Relaxed structures: LiSrAs

Films of LiSrAs with (010) faces were cut to different thicknesses. Each has the bulk's composition, and bare surfaces. The in-plane lattice was held at the bulk's, and all atoms relaxed.

LiSrAs (Pnma), relaxed in HSE06:
{"group": "Pnma", "cell": {"a": 7.625, "b": 4.508, "c": 8.077}, "sites": [["As", "4c", 0.223, 0.75, 0.0954], ["Li", "4c", 0.1534, 0.25, 0.9297], ["Sr", "4c", 0.0074, 0.25, 0.2964]]}

LiSrAs (Pnma), relaxed in r2SCAN+rVV10:
{"group": "Pnma", "cell": {"a": 7.604, "b": 4.504, "c": 8.024}, "sites": [["As", "4c", 0.2232, 0.75, 0.0947], ["Li", "4c", 0.1547, 0.25, 0.9284], ["Sr", "4c", 0.0067, 0.25, 0.2955]]}

The (010) surface of LiSrAs (Pnma), 4.5 Å film, relaxed in HSE06:
12
Lattice="8.0703 0 0 0 7.6268 0 0 0 15.239" pbc="T T F"
Li 6.954 1.048 6.254
Li 5.151 4.861 6.254
Sr 2.334 0.052 6.632
Sr 1.701 3.865 6.632
As 4.543 2.143 6.749
As 7.562 5.956 6.749
As 0.508 1.67 8.49
As 3.527 5.484 8.49
Sr 6.369 3.762 8.607
Sr 5.736 7.575 8.607
Li 2.919 2.766 8.985
Li 1.116 6.579 8.985

The (010) surface of LiSrAs (Pnma), 4.5 Å film, relaxed in PBEsol:
12
Lattice="7.9918 0 0 0 7.5446 0 0 0 15.239" pbc="T T F"
Li 6.876 1.059 6.234
Li 5.112 4.832 6.234
Sr 2.305 0.039 6.631
Sr 1.691 3.812 6.631
As 4.488 2.127 6.765
As 7.5 5.899 6.765
As 0.492 1.645 8.474
As 3.504 5.418 8.474
Sr 6.301 3.733 8.608
Sr 5.687 7.505 8.608
Li 2.88 2.713 9.005
Li 1.116 6.485 9.005

The (010) surface of LiSrAs (Pnma), 4.5 Å film, relaxed in r2SCAN:
12
Lattice="8.0757 0 0 0 7.6335 0 0 0 15.239" pbc="T T F"
Li 6.939 1.045 6.217
Li 5.174 4.862 6.217
Sr 2.322 0.047 6.639
Sr 1.716 3.864 6.639
As 4.54 2.139 6.741
As 7.574 5.956 6.741
As 0.502 1.678 8.498
As 3.536 5.494 8.498
Sr 6.36 3.769 8.6
Sr 5.754 7.586 8.6
Li 2.901 2.772 9.022
Li 1.136 6.588 9.022

The (010) surface of LiSrAs (Pnma), 4.5 Å film, relaxed in r2SCAN+rVV10:
12
Lattice="8.0331 0 0 0 7.5995 0 0 0 15.239" pbc="T T F"
Li 6.887 1.033 6.186
Li 5.163 4.832 6.186
Sr 2.302 0.036 6.643
Sr 1.715 3.836 6.643
As 4.511 2.134 6.727
As 7.538 5.933 6.727
As 0.495 1.666 8.512
As 3.522 5.466 8.512
Sr 6.318 3.763 8.596
Sr 5.732 7.563 8.596
Li 2.87 2.767 9.053
Li 1.146 6.567 9.053

The (010) surface of LiSrAs (Pnma), 6.7 Å film, relaxed in HSE06:
18
Lattice="8.0703 0 0 0 7.6268 0 0 0 17.4781" pbc="T T F"
Li 6.052 0.371 5.546
Li 6.053 4.185 5.546
As 4.563 2.278 6.395
As 7.542 6.092 6.395
Sr 2.017 0.372 6.641
Sr 2.018 4.186 6.641
Sr 6.053 0.372 8.739
As 0.758 2.279 8.739
Li 3.428 2.277 8.739
Sr 6.052 4.185 8.739
Li 0.607 6.091 8.739
As 3.277 6.093 8.739
Sr 2.017 0.372 10.837
Sr 2.018 4.186 10.837
As 4.563 2.278 11.083
As 7.542 6.092 11.083
Li 6.052 0.371 11.932
Li 6.053 4.185 11.932

The (010) surface of LiSrAs (Pnma), 6.7 Å film, relaxed in PBEsol:
18
Lattice="7.9918 0 0 0 7.5446 0 0 0 17.4781" pbc="T T F"
Li 5.993 0.367 5.558
Li 5.995 4.139 5.558
As 4.513 2.254 6.425
As 7.474 6.026 6.425
Sr 1.997 0.369 6.647
Sr 1.999 4.141 6.647
Sr 5.995 0.368 8.739
As 0.741 2.256 8.739
Li 3.385 2.252 8.739
Sr 5.993 4.141 8.739
Li 0.611 6.024 8.739
As 3.255 6.028 8.739
Sr 1.997 0.369 10.832
Sr 1.999 4.141 10.832
As 4.513 2.254 11.053
As 7.474 6.026 11.053
Li 5.993 0.367 11.921
Li 5.995 4.139 11.921

The (010) surface of LiSrAs (Pnma), 6.7 Å film, relaxed in r2SCAN:
18
Lattice="8.0757 0 0 0 7.6335 0 0 0 17.4781" pbc="T T F"
Li 6.056 0.372 5.535
Li 6.058 4.188 5.535
As 4.569 2.28 6.404
As 7.545 6.097 6.404
Sr 2.018 0.373 6.637
Sr 2.02 4.189 6.637
Sr 6.057 0.373 8.739
As 0.761 2.282 8.739
Li 3.427 2.279 8.739
Sr 6.056 4.189 8.739
Li 0.611 6.096 8.739
As 3.277 6.098 8.739
Sr 2.018 0.373 10.841
Sr 2.02 4.189 10.841
As 4.569 2.28 11.074
As 7.545 6.097 11.074
Li 6.056 0.372 11.943
Li 6.058 4.188 11.943

The (010) surface of LiSrAs (Pnma), 6.7 Å film, relaxed in r2SCAN+rVV10:
18
Lattice="8.0331 0 0 0 7.5995 0 0 0 17.4781" pbc="T T F"
Li 6.024 0.37 5.533
Li 6.025 4.17 5.533
As 4.545 2.27 6.412
As 7.505 6.07 6.412
Sr 2.008 0.371 6.635
Sr 2.009 4.17 6.635
Sr 6.025 0.371 8.739
As 0.75 2.271 8.739
Li 3.402 2.269 8.739
Sr 6.024 4.17 8.739
Li 0.614 6.069 8.739
As 3.266 6.071 8.739
Sr 2.008 0.371 10.843
Sr 2.009 4.17 10.843
As 4.545 2.27 11.066
As 7.505 6.07 11.066
Li 6.024 0.37 11.945
Li 6.025 4.17 11.945

The (010) surface of LiSrAs (Pnma), 9.0 Å film, relaxed in HSE06:
24
Lattice="8.0703 0 0 0 7.6268 0 0 0 19.7171" pbc="T T F"
Li 6.19 0.234 5.484
Li 5.915 4.047 5.484
As 4.546 2.027 6.362
As 7.56 5.841 6.362
Sr 2.15 0.032 6.68
Sr 1.885 3.846 6.68
Sr 6.297 3.76 8.602
Sr 5.809 7.573 8.602
As 0.797 1.796 8.775
Li 3.44 2.376 8.824
As 3.238 5.609 8.775
Li 0.595 6.19 8.824
Li 7.475 1.437 10.893
As 4.833 2.018 10.942
Li 4.63 5.251 10.893
As 7.273 5.831 10.942
Sr 2.261 0.054 11.115
Sr 1.774 3.867 11.115
Sr 6.185 3.781 13.037
Sr 5.92 7.595 13.037
As 0.511 1.786 13.355
As 3.524 5.6 13.355
Li 2.155 3.58 14.233
Li 1.88 7.393 14.233

The (010) surface of LiSrAs (Pnma), 9.0 Å film, relaxed in PBEsol:
24
Lattice="7.9918 0 0 0 7.5446 0 0 0 19.7171" pbc="T T F"
Li 6.191 0.318 5.528
Li 5.797 4.091 5.528
As 4.498 2.039 6.411
As 7.489 5.811 6.411
Sr 2.16 0.028 6.689
Sr 1.836 3.8 6.689
Sr 6.274 3.715 8.607
Sr 5.714 7.488 8.607
As 0.795 1.749 8.776
Li 3.406 2.435 8.837
As 3.2 5.522 8.776
Li 0.59 6.207 8.837
Li 7.402 1.338 10.88
As 4.791 2.023 10.941
Li 4.586 5.11 10.88
As 7.196 5.795 10.941
Sr 2.278 0.057 11.11
Sr 1.718 3.829 11.11
Sr 6.156 3.744 13.028
Sr 5.831 7.517 13.028
As 0.502 1.733 13.306
As 3.493 5.506 13.306
Li 2.195 3.454 14.189
Li 1.801 7.226 14.189

The (010) surface of LiSrAs (Pnma), 9.0 Å film, relaxed in r2SCAN:
24
Lattice="8.0757 0 0 0 7.6335 0 0 0 19.7171" pbc="T T F"
Li 6.192 0.23 5.465
Li 5.921 4.047 5.465
As 4.551 2.026 6.367
As 7.563 5.843 6.367
Sr 2.145 0.035 6.678
Sr 1.893 3.851 6.678
Sr 6.301 3.76 8.593
Sr 5.812 7.577 8.593
As 0.799 1.804 8.779
Li 3.439 2.377 8.828
As 3.238 5.62 8.779
Li 0.598 6.194 8.828
Li 7.477 1.44 10.889
As 4.837 2.013 10.938
Li 4.636 5.256 10.889
As 7.276 5.83 10.938
Sr 2.263 0.057 11.124
Sr 1.775 3.874 11.124
Sr 6.183 3.782 13.039
Sr 5.93 7.599 13.039
As 0.513 1.791 13.351
As 3.525 5.607 13.351
Li 2.154 3.587 14.252
Li 1.883 7.404 14.252

The (010) surface of LiSrAs (Pnma), 9.0 Å film, relaxed in r2SCAN+rVV10:
24
Lattice="8.0331 0 0 0 7.5995 0 0 0 19.7171" pbc="T T F"
Li 6.167 0.241 5.466
Li 5.883 4.04 5.466
As 4.527 2.023 6.375
As 7.522 5.823 6.375
Sr 2.142 0.028 6.677
Sr 1.875 3.828 6.677
Sr 6.267 3.751 8.594
Sr 5.783 7.551 8.594
As 0.789 1.784 8.779
Li 3.415 2.382 8.829
As 3.228 5.584 8.779
Li 0.602 6.182 8.829
Li 7.431 1.417 10.888
As 4.805 2.015 10.938
Li 4.618 5.217 10.888
As 7.244 5.815 10.938
Sr 2.25 0.049 11.123
Sr 1.766 3.849 11.123
Sr 6.158 3.772 13.04
Sr 5.891 7.571 13.04
As 0.511 1.777 13.342
As 3.506 5.576 13.342
Li 2.15 3.559 14.251
Li 1.866 7.359 14.251

The (010) surface of LiSrAs (Pnma), 11.2 Å film, relaxed in HSE06:
30
Lattice="8.0703 0 0 0 7.6268 0 0 0 21.9561" pbc="T T F"
Li 6.219 0.412 5.516
Li 5.886 4.225 5.516
As 4.549 2.183 6.375
As 7.556 5.997 6.375
Sr 2.187 0.161 6.652
Sr 1.848 3.975 6.652
Sr 5.784 0.103 8.629
Sr 6.321 3.916 8.629
As 0.773 1.895 8.741
As 3.262 5.708 8.741
Li 3.463 2.633 8.813
Li 0.572 6.446 8.813
Sr 2.417 0.22 10.978
Li 7.483 1.364 10.978
As 4.86 2.241 10.978
Sr 1.619 4.034 10.978
Li 4.622 5.177 10.978
As 7.245 6.055 10.978
Li 3.463 2.633 13.143
Li 0.572 6.446 13.143
As 0.773 1.895 13.215
As 3.262 5.708 13.215
Sr 5.784 0.103 13.327
Sr 6.321 3.916 13.327
Sr 2.187 0.161 15.304
Sr 1.848 3.975 15.304
As 4.549 2.183 15.581
As 7.556 5.997 15.581
Li 6.219 0.412 16.44
Li 5.886 4.225 16.44

The (010) surface of LiSrAs (Pnma), 11.2 Å film, relaxed in PBEsol:
30
Lattice="7.9918 0 0 0 7.5446 0 0 0 21.9561" pbc="T T F"
Li 6.211 0.466 5.56
Li 5.776 4.238 5.56
As 4.499 2.171 6.428
As 7.489 5.943 6.428
Sr 2.186 0.14 6.674
Sr 1.81 3.912 6.674
Sr 5.715 0.089 8.64
Sr 6.273 3.861 8.64
As 0.768 1.845 8.755
Li 3.424 2.624 8.835
As 3.228 5.617 8.755
Li 0.572 6.397 8.835
Sr 2.416 0.207 10.978
Li 7.406 1.311 10.978
As 4.825 2.211 10.978
Sr 1.58 3.979 10.978
Li 4.582 5.083 10.978
As 7.163 5.984 10.978
Li 3.424 2.624 13.121
Li 0.572 6.397 13.121
As 0.768 1.845 13.201
As 3.228 5.617 13.201
Sr 5.715 0.089 13.316
Sr 6.273 3.861 13.316
Sr 2.186 0.14 15.282
Sr 1.81 3.912 15.282
As 4.499 2.171 15.528
As 7.489 5.943 15.528
Li 6.211 0.466 16.396
Li 5.776 4.238 16.396

The (010) surface of LiSrAs (Pnma), 11.2 Å film, relaxed in r2SCAN:
30
Lattice="8.0757 0 0 0 7.6335 0 0 0 21.9561" pbc="T T F"
Li 6.22 0.407 5.497
Li 5.893 4.224 5.497
As 4.555 2.182 6.379
As 7.559 5.999 6.379
Sr 2.182 0.163 6.647
Sr 1.856 3.98 6.647
Sr 5.79 0.101 8.622
Sr 6.324 3.918 8.622
As 0.774 1.903 8.741
As 3.264 5.72 8.741
Li 3.464 2.635 8.814
Li 0.574 6.452 8.814
Sr 2.417 0.224 10.978
Li 7.485 1.368 10.978
As 4.861 2.239 10.978
Sr 1.62 4.041 10.978
Li 4.628 5.184 10.978
As 7.252 6.056 10.978
Li 3.464 2.635 13.142
Li 0.574 6.452 13.142
As 0.774 1.903 13.215
As 3.264 5.72 13.215
Sr 5.79 0.101 13.334
Sr 6.324 3.918 13.334
Sr 2.182 0.163 15.309
Sr 1.856 3.98 15.309
As 4.555 2.182 15.577
As 7.559 5.999 15.577
Li 6.22 0.407 16.459
Li 5.893 4.224 16.459

The (010) surface of LiSrAs (Pnma), 11.2 Å film, relaxed in r2SCAN+rVV10:
30
Lattice="8.0331 0 0 0 7.5995 0 0 0 21.9561" pbc="T T F"
Li 6.195 0.415 5.499
Li 5.855 4.214 5.499
As 4.531 2.176 6.391
As 7.519 5.975 6.391
Sr 2.176 0.154 6.65
Sr 1.84 3.954 6.65
Sr 5.763 0.107 8.625
Sr 6.286 3.907 8.625
As 0.765 1.884 8.745
As 3.252 5.684 8.745
Li 3.438 2.629 8.82
Li 0.578 6.429 8.82
Sr 2.406 0.216 10.978
Li 7.44 1.357 10.978
As 4.833 2.232 10.978
Sr 1.611 4.015 10.978
Li 4.609 5.157 10.978
As 7.217 6.032 10.978
Li 3.438 2.629 13.137
Li 0.578 6.429 13.137
As 0.765 1.884 13.211
As 3.252 5.684 13.211
Sr 5.763 0.107 13.331
Sr 6.286 3.907 13.331
Sr 2.176 0.154 15.307
Sr 1.84 3.954 15.307
As 4.531 2.176 15.565
As 7.519 5.975 15.565
Li 6.195 0.415 16.457
Li 5.855 4.214 16.457
